Relaxed structures: TaWSSe3

In TaWSSe3, every Ta atom was replaced by V, Nb or Mo. Each began in the structure of TaWSSe3, and the atoms and the lattice relaxed within its symmetry.

VWSSe3 (P3m1), spin-polarized, relaxed in PBE+D3(BJ) (VASP):
{"group": "P3m1", "cell": {"a": 3.247, "c": 12.42}, "sites": [["S", "1b", "1/3", "2/3", 0.1195], ["Se", "1b", "1/3", "2/3", 0.3802], ["Se", "1c", "2/3", "1/3", 0.6232], ["Se", "1c", "2/3", "1/3", 0.882], ["V", "1b", "1/3", "2/3", 0.7528], ["W", "1c", "2/3", "1/3", 0.2423]]}

NbWSSe3 (P3m1), relaxed in PBE+D3(BJ) (VASP):
{"group": "P3m1", "cell": {"a": 3.312, "c": 12.524}, "sites": [["Nb", "1b", "1/3", "2/3", 0.7521], ["S", "1b", "1/3", "2/3", 0.1231], ["Se", "1b", "1/3", "2/3", 0.3779], ["Se", "1c", "2/3", "1/3", 0.6144], ["Se", "1c", "2/3", "1/3", 0.8895], ["W", "1c", "2/3", "1/3", 0.243]]}

MoWSSe3 (P3m1), relaxed in PBE+D3(BJ) (VASP):
{"group": "P3m1", "cell": {"a": 3.246, "c": 12.606}, "sites": [["Mo", "1b", "1/3", "2/3", 0.7523], ["S", "1b", "1/3", "2/3", 0.1215], ["Se", "1b", "1/3", "2/3", 0.3786], ["Se", "1c", "2/3", "1/3", 0.6186], ["Se", "1c", "2/3", "1/3", 0.8862], ["W", "1c", "2/3", "1/3", 0.2428]]}

VWSSe3 (P3m1), held on the lattice of TaWSSe3, spin-polarized, relaxed in PBE+D3(BJ) (VASP):
{"group": "P3m1", "cell": {"a": 3.319, "c": 12.544}, "sites": [["S", "1b", "1/3", "2/3", 0.1227], ["Se", "1b", "1/3", "2/3", 0.3771], ["Se", "1c", "2/3", "1/3", 0.6256], ["Se", "1c", "2/3", "1/3", 0.8794], ["V", "1b", "1/3", "2/3", 0.7528], ["W", "1c", "2/3", "1/3", 0.2424]]}
